Relaxed structures: SrEuTi2O6

In SrEuTi2O6 at 12 GPa, every Sr atom was replaced by Fe or Cd. Each began in the structure of SrEuTi2O6, and the atoms and the lattice relaxed at 12 GPa within its symmetry.

EuFeTi2O6 (Fm-3m), at 12 GPa, spin-polarized, relaxed in PBEsol (VASP):
{"group": "Fm-3m", "cell": {"a": 7.532}, "sites": [["Eu", "4a", 0, 0, 0], ["Fe", "4b", 0, 0, 0.5], ["O", "24d", 0, 0.25, 0.25], ["Ti", "8c", 0.25, 0.25, 0.25]]}

EuCdTi2O6 (Fm-3m), at 12 GPa, spin-polarized, relaxed in PBEsol (VASP):
{"group": "Fm-3m", "cell": {"a": 7.585}, "sites": [["Cd", "4b", 0, 0, 0.5], ["Eu", "4a", 0, 0, 0], ["O", "24d", 0, 0.25, 0.25], ["Ti", "8c", 0.25, 0.25, 0.25]]}
